Relaxed structures: CuAlSeTe

In CuAlSeTe, one Se atom in 8 was replaced by S, Sb or Bi. All runs used one cell of 32 atoms, in which the atoms and the lattice relaxed.

CuAlSeTe (I212121), relaxed in r2SCAN (our DFT code):
{"group": "I2_12_12_1", "cell": {"a": 5.834, "b": 5.837, "c": 11.49}, "sites": [["Al", "4c", 0, 0.25, 0.6158], ["Cu", "4c", 0, 0.25, 0.1138], ["Se", "4b", 0.25, 0.4949, 0.5], ["Te", "4a", 0.241, 0, 0.25]]}

CuAlSeTe (I212121), relaxed in r2SCAN+rVV10+SOC (our DFT code):
{"group": "I2_12_12_1", "cell": {"a": 5.808, "b": 5.811, "c": 11.449}, "sites": [["Al", "4c", 0, 0.25, 0.1342], ["Cu", "4c", 0, 0.25, 0.6368], ["Se", "4a", 0.2459, 0.5, 0.25], ["Te", "4b", 0.25, 0.0101, 0.5]]}

CuAlSeTe (I212121), relaxed in LDA (CP2K):
{"group": "I2_12_12_1", "cell": {"a": 5.747, "b": 5.767, "c": 11.381}, "sites": [["Al", "4c", 0, 0.25, 0.1338], ["Cu", "4c", 0, 0.25, 0.638], ["Se", "4a", 0.2495, 0.5, 0.25], ["Te", "4b", 0.25, 0.0121, 0.5]]}

S substituting for Se in CuAlSeTe (I212121), 1 in 8, relaxed in r2SCAN (our DFT code):
32
Lattice="5.8211 -5.8154 0.0043 5.8211 5.8154 -0.0043 -5.8211 -0.0085 11.4483" pbc="T T T"
Al 8.737 1.446 1.54
Al 2.929 1.459 1.513
Cu 5.818 4.35 1.524
Cu 5.84 -1.453 1.569
Se 1.492 -0.005 2.831
Se 4.347 -2.91 2.864
Se 7.313 0 2.893
Se 4.349 2.906 2.86
Al 2.916 -1.45 4.184
Cu 0.019 1.448 4.155
Cu 5.818 1.461 4.195
Al 2.929 4.352 4.207
Te 1.464 -2.941 5.748
Te -1.431 0.058 5.739
Te 1.467 2.838 5.741
Te 4.347 0.059 5.75
Cu 2.923 -4.357 7.297
Al 5.82 -1.462 7.265
Al 0.034 -1.421 7.307
Cu 2.805 1.344 7.362
Se -1.421 -2.923 8.57
S 1.359 -0.006 8.586
Se 7.255 -0.006 8.586
Se -1.421 2.91 8.602
Cu 2.805 -1.356 9.811
Al -0.001 -4.366 9.912
Cu -2.898 -1.471 9.88
Al 0.034 1.409 9.866
Te 1.467 -2.85 11.431
Te -1.431 -0.07 11.434
Te 4.347 -0.072 11.422
Te 1.464 2.928 11.424

S substituting for Se in CuAlSeTe (I212121), 1 in 8, relaxed in PBEsol (our DFT code):
32
Lattice="5.7617 -5.7807 0.0046 5.7617 5.7807 -0.0046 -5.7617 -0.009 11.408" pbc="T T T"
Al 8.648 1.437 1.535
Al 2.899 1.45 1.504
Cu 5.756 4.323 1.525
Cu 5.782 -1.443 1.572
Se 1.443 -0.006 2.818
Se 4.336 2.888 2.85
Se 4.337 -2.893 2.854
Se 7.205 0.001 2.886
Cu 0.021 1.438 4.132
Al 2.886 -1.442 4.169
Cu 5.756 1.453 4.174
Al 2.899 4.326 4.196
Te 1.451 -2.949 5.727
Te -1.414 0.08 5.72
Te 4.298 0.084 5.731
Te 1.452 2.796 5.723
Al 5.759 -1.452 7.237
Cu 2.896 -4.331 7.281
Al 0.037 -1.416 7.281
Cu 2.777 1.338 7.348
Se 4.32 2.869 8.532
Se 4.32 -2.882 8.58
Se -4.31 -0.007 8.556
S 1.38 -0.007 8.556
Cu -2.866 -1.463 9.836
Cu 2.777 -1.352 9.763
Al 0.037 1.402 9.831
Al -0.003 -4.343 9.88
Te 1.452 -2.809 11.389
Te -1.414 -0.093 11.392
Te 4.298 -0.098 11.381
Te 1.451 2.935 11.385

S substituting for Se in CuAlSeTe (I212121), 1 in 8, relaxed in r2SCAN+rVV10+SOC (our DFT code):
32
Lattice="5.7908 -5.7924 0.0044 5.7908 5.7924 -0.0044 -5.7908 -0.0087 11.4075" pbc="T T T"
Al 8.691 1.44 1.535
Al 2.914 1.454 1.506
Cu 5.787 4.333 1.525
Cu 5.811 -1.447 1.57
Se 1.477 -0.005 2.82
Se 4.333 2.894 2.85
Se 4.331 -2.898 2.854
Se 7.268 0 2.884
Cu 0.02 1.443 4.133
Al 2.9 -1.444 4.169
Cu 5.787 1.455 4.175
Al 2.914 4.334 4.193
Te 1.457 -2.935 5.727
Te -1.424 0.063 5.718
Te 4.323 0.065 5.73
Te 1.46 2.82 5.722
Al 5.789 -1.456 7.238
Cu 2.908 -4.34 7.277
Al 0.034 -1.416 7.28
Cu 2.794 1.341 7.346
Se -1.421 -2.914 8.538
S 1.357 -0.007 8.556
Se 7.223 -0.007 8.556
Se -1.421 2.901 8.573
Cu -2.883 -1.465 9.838
Cu 2.794 -1.354 9.765
Al 0.034 1.403 9.831
Al -0.002 -4.35 9.878
Te 1.46 -2.833 11.389
Te -1.424 -0.076 11.393
Te 4.323 -0.078 11.381
Te 1.457 2.922 11.384

S substituting for Se in CuAlSeTe (I212121), 1 in 8, relaxed in LDA (CP2K):
32
Lattice="5.7281 -5.7474 0.0042 5.7281 5.7474 -0.0042 -5.7281 -0.0083 11.3391" pbc="T T T"
Al 2.882 1.443 1.492
Al 8.597 1.429 1.523
Cu 5.723 4.3 1.529
Cu 5.748 -1.435 1.573
Se 4.305 -2.876 2.837
Se 1.441 -0.004 2.802
Se 4.305 2.872 2.833
Se 7.169 0 2.868
Al 2.869 -1.433 4.146
Cu 0.02 1.431 4.096
Cu 5.723 1.444 4.136
Al 2.882 4.3 4.173
Te 1.442 -2.925 5.692
Te -1.406 0.072 5.686
Te 4.273 0.077 5.696
Te 1.444 2.785 5.691
Cu 2.878 -4.307 7.248
Al 0.036 -1.408 7.234
Al 5.725 -1.443 7.19
Cu 2.764 1.33 7.319
Se 4.3 -2.864 8.528
Se -4.292 -0.006 8.504
S 1.367 -0.006 8.504
Se 4.3 2.852 8.481
Cu 2.764 -1.343 9.69
Al -0.003 -4.317 9.823
Cu -2.85 -1.453 9.765
Al 0.036 1.396 9.774
Te 1.444 -2.798 11.318
Te -1.406 -0.085 11.323
Te 4.273 -0.089 11.312
Te 1.442 2.913 11.317

Sb substituting for Se in CuAlSeTe (I212121), 1 in 8, relaxed in r2SCAN (our DFT code):
32
Lattice="5.857 -5.8315 -0.0309 5.857 5.8315 0.0309 -5.857 0.0607 11.619" pbc="T T T"
Te 4.332 -0.025 0.024
Te 10.303 -0.025 0.063
Te 7.293 3.025 0.074
Cu 5.81 -1.464 1.534
Al 2.89 1.472 1.589
Al 8.774 1.483 1.563
Cu 5.881 4.406 1.695
Se 7.334 -0.018 2.836
Se 4.348 -2.901 2.889
Se 4.328 2.931 2.92
Se 1.477 0.048 2.974
Cu 5.881 1.456 4.146
Al 2.917 -1.453 4.246
Cu -0.047 1.494 4.275
Al 2.89 4.39 4.251
Te 1.436 -2.994 5.735
Te 4.446 0.055 5.746
Te -1.525 0.055 5.785
Te 1.445 2.875 5.836
Cu 2.921 -4.331 7.348
Al -0.009 -1.451 7.301
Cu 3.064 1.54 7.299
Al 5.859 -1.429 7.382
Se -1.458 -2.866 8.702
Sb 1.59 0.046 8.714
Se 7.279 0.046 8.714
Se -1.458 2.957 8.727
Al 0.002 -4.311 10.016
Cu -2.936 -1.409 10.049
Cu 3.064 -1.449 10.13
Al -0.009 1.542 10.127
Te 1.445 -2.784 11.593

Sb substituting for Se in CuAlSeTe (I212121), 1 in 8, relaxed in PBEsol (our DFT code):
32
Lattice="5.7909 -5.7942 -0.0279 5.7909 5.7942 0.0279 -5.7909 0.0545 11.5943" pbc="T T T"
Te 4.278 -0.049 0.02
Te 10.192 -0.048 0.062
Te 7.205 3.032 0.069
Cu 5.74 -1.455 1.537
Al 2.852 1.457 1.588
Al 8.674 1.477 1.552
Cu 5.814 4.378 1.703
Se 7.216 -0.018 2.818
Se 4.332 -2.883 2.885
Se 4.313 2.911 2.913
Se 1.425 0.045 2.979
Cu 5.814 1.444 4.122
Al 2.883 -1.449 4.245
Al 2.852 4.365 4.237
Cu -0.051 1.482 4.26
Te 1.414 -3.005 5.728
Te 4.401 0.075 5.735
Te -1.512 0.077 5.777
Te 1.429 2.835 5.818
Cu 2.88 -4.309 7.346
Al -0.002 -1.436 7.289
Cu 3.044 1.546 7.274
Al 5.791 -1.429 7.369
Se 4.317 -2.875 8.677
Sb 1.617 0.041 8.696
Se 7.228 0.041 8.696
Se 4.317 2.957 8.715
Al 0 -4.284 9.995
Cu -2.91 -1.403 10.017
Cu 3.044 -1.464 10.117
Al -0.002 1.518 10.103
Te 1.429 -2.753 11.574

Sb substituting for Se in CuAlSeTe (I212121), 1 in 8, relaxed in r2SCAN+rVV10+SOC (our DFT code):
32
Lattice="5.8223 -5.8131 -0.0249 5.8223 5.8131 0.0249 -5.8223 0.0488 11.5761" pbc="T T T"
Te 4.31 -0.031 0.021
Te 10.241 -0.033 0.061
Te 7.249 3.024 0.069
Cu 5.775 -1.458 1.537
Al 2.871 1.459 1.585
Al 8.722 1.48 1.552
Cu 5.841 4.39 1.692
Se 7.284 -0.015 2.822
Se 4.331 -2.894 2.882
Se 4.309 2.919 2.906
Se 1.462 0.04 2.967
Cu 5.841 1.447 4.121
Al 2.9 -1.455 4.236
Al 2.871 4.378 4.228
Cu -0.047 1.483 4.251
Te 1.427 -2.999 5.719
Te 4.419 0.057 5.727
Te -1.512 0.055 5.767
Te 1.438 2.862 5.804
Cu 2.903 -4.326 7.335
Al -0.004 -1.452 7.281
Cu 3.043 1.539 7.269
Al 5.82 -1.433 7.356
Se -1.455 -2.859 8.672
Sb 1.598 0.037 8.682
Se 7.241 0.037 8.682
Se -1.455 2.932 8.692
Al -0.002 -4.306 9.983
Cu -2.919 -1.414 10.005
Cu 3.043 -1.466 10.096
Al -0.004 1.525 10.084
Te 1.438 -2.789 11.56

Sb substituting for Se in CuAlSeTe (I212121), 1 in 8, relaxed in LDA (CP2K):
32
Lattice="5.7602 -5.765 -0.0272 5.7602 5.765 0.0272 -5.7602 0.0532 11.5202" pbc="T T T"
Te 4.258 -0.042 0.021
Te 10.136 -0.041 0.06
Te 7.169 3.007 0.066
Cu 5.713 -1.445 1.543
Al 8.629 1.468 1.542
Al 2.839 1.45 1.575
Cu 5.783 4.353 1.698
Se 7.185 -0.016 2.805
Se 4.304 -2.869 2.866
Se 4.285 2.896 2.894
Se 1.425 0.043 2.955
Cu 5.783 1.439 4.09
Al 2.868 -1.441 4.218
Cu -0.047 1.471 4.218
Al 2.839 4.342 4.212
Te 1.409 -2.98 5.694
Te -1.502 0.069 5.739
Te 4.376 0.068 5.7
Te 1.422 2.827 5.779
Al -0.003 -1.429 7.241
Cu 3.025 1.537 7.24
Cu 2.866 -4.291 7.31
Al 5.76 -1.422 7.318
Se 4.301 -2.863 8.62
Se -1.459 -2.822 8.633
Sb 1.589 0.04 8.64
Se 7.184 0.04 8.64
Al 0 -4.263 9.935
Cu -2.895 -1.394 9.943
Cu 3.025 -1.457 10.041
Al -0.003 1.509 10.039
Te 1.422 -2.747 11.502

Bi substituting for Se in CuAlSeTe (I212121), 1 in 8, relaxed in r2SCAN (our DFT code):
32
Lattice="5.8712 -5.8461 -0.0345 5.8712 5.8461 0.0345 -5.8712 0.0678 11.6256" pbc="T T T"
Te 4.327 -0.019 0.031
Te 10.337 -0.012 0.078
Te 7.299 3.043 0.09
Cu 5.809 -1.463 1.533
Al 2.885 1.476 1.601
Al 8.787 1.494 1.565
Cu 5.893 4.425 1.718
Se 7.348 -0.019 2.823
Se 4.348 -2.906 2.889
Se 4.328 2.94 2.924
Se 1.476 0.053 2.989
Cu 5.893 1.455 4.129
Al 2.915 -1.46 4.248
Al 2.885 4.404 4.247
Cu -0.062 1.497 4.28
Te 1.427 -3.01 5.722
Te 4.466 0.046 5.734
Te -1.545 0.053 5.782
Te 1.438 2.887 5.833
Cu 3.149 1.627 7.233
Cu 2.915 -4.343 7.34
Al -0.022 -1.461 7.283
Al 5.875 -1.428 7.384
Se -1.459 -2.857 8.717
Bi 1.656 0.051 8.719
Se 7.29 0.051 8.719
Se -1.459 2.959 8.721
Al 0.003 -4.316 10.02
Cu -2.956 -1.402 10.064
Cu 3.149 -1.525 10.206
Al -0.022 1.562 10.155
Te 1.438 -2.785 11.606

Bi substituting for Se in CuAlSeTe (I212121), 1 in 8, relaxed in PBEsol (our DFT code):
32
Lattice="5.8108 -5.8034 -0.0335 5.8108 5.8034 0.0335 -5.8108 0.0654 11.6015" pbc="T T T"
Te 4.272 -0.045 0.029
Te 10.243 -0.035 0.08
Te 7.217 3.045 0.086
Cu 5.743 -1.454 1.535
Al 2.85 1.465 1.598
Al 8.695 1.484 1.553
Cu 5.838 4.393 1.731
Se 7.238 -0.023 2.805
Se 4.334 -2.885 2.884
Se 4.318 2.918 2.917
Se 1.427 0.055 2.996
Cu 5.838 1.443 4.103
Al 2.884 -1.451 4.247
Al 2.85 4.371 4.236
Cu -0.068 1.486 4.265
Te 1.406 -3.013 5.715
Te 4.432 0.067 5.72
Te -1.539 0.077 5.772
Te 1.422 2.84 5.819
Cu 3.135 1.626 7.21
Cu 2.876 -4.312 7.336
Al -0.021 -1.44 7.268
Al 5.816 -1.424 7.372
Se 4.333 -2.881 8.665
Se -1.477 -2.824 8.703
Bi 1.679 0.049 8.701
Se 7.248 0.049 8.701
Al 0.005 -4.281 9.997
Cu -2.934 -1.394 10.032
Al -0.021 1.538 10.134
Cu 3.135 -1.528 10.192
Te 1.422 -2.742 11.583

Bi substituting for Se in CuAlSeTe (I212121), 1 in 8, relaxed in r2SCAN+rVV10+SOC (our DFT code):
32
Lattice="5.8371 -5.8277 -0.0306 5.8371 5.8277 0.0306 -5.8371 0.0601 11.5792" pbc="T T T"
Te 7.267 -2.848 -0.011
Te 4.307 -0.026 0.027
Te 10.273 -0.02 0.074
Te 7.257 3.043 0.087
Cu 5.777 -1.458 1.536
Al 2.87 1.466 1.595
Al 8.736 1.49 1.555
Cu 5.853 4.413 1.715
Se 7.3 -0.018 2.811
Se 4.33 -2.899 2.879
Se 4.312 2.929 2.91
Se 1.463 0.048 2.979
Cu 5.853 1.445 4.105
Al 2.899 -1.46 4.235
Al 2.87 4.392 4.225
Cu -0.06 1.488 4.254
Te 1.42 -3.013 5.703
Te 4.436 0.05 5.715
Te -1.53 0.056 5.763
Te 1.43 2.878 5.8
Cu 3.127 1.627 7.204
Cu 2.897 -4.337 7.323
Al -0.021 -1.468 7.255
Al 5.838 -1.428 7.354
Se -1.456 -2.848 8.687
Bi 1.653 0.045 8.684
Se 7.253 0.045 8.684
Se -1.456 2.938 8.682
Al 0.001 -4.31 9.984
Cu -2.94 -1.401 10.015
Al -0.021 1.558 10.114
Cu 3.127 -1.537 10.165

Bi substituting for Se in CuAlSeTe (I212121), 1 in 8, relaxed in LDA (CP2K):
32
Lattice="5.7768 -5.7732 -0.0312 5.7768 5.7732 0.0312 -5.7768 0.061 11.5289" pbc="T T T"
Te 7.192 -2.802 -0.014
Te 4.253 -0.039 0.03
Te 10.178 -0.031 0.075
Te 7.181 3.019 0.079
Cu 5.716 -1.444 1.543
Al 8.647 1.474 1.542
Al 2.837 1.455 1.585
Cu 5.803 4.366 1.721
Se 7.203 -0.019 2.793
Se 4.305 -2.871 2.867
Se 4.29 2.902 2.898
Se 1.426 0.05 2.971
Cu 5.803 1.438 4.075
Al 2.87 -1.443 4.223
Cu -0.061 1.475 4.222
Al 2.837 4.349 4.21
Te 1.404 -2.989 5.685
Te -1.524 0.07 5.735
Te 4.402 0.061 5.689
Te 1.415 2.833 5.778
Al -0.023 -1.438 7.221
Cu 3.099 1.604 7.187
Cu 2.865 -4.293 7.307
Al 5.781 -1.419 7.322
Se -1.461 -2.813 8.65
Bi 1.633 0.046 8.647
Se 7.201 0.046 8.647
Se -1.461 2.904 8.643
Al 0.005 -4.263 9.94
Cu -2.912 -1.389 9.955
Cu 3.099 -1.513 10.106
Al -0.023 1.529 10.072
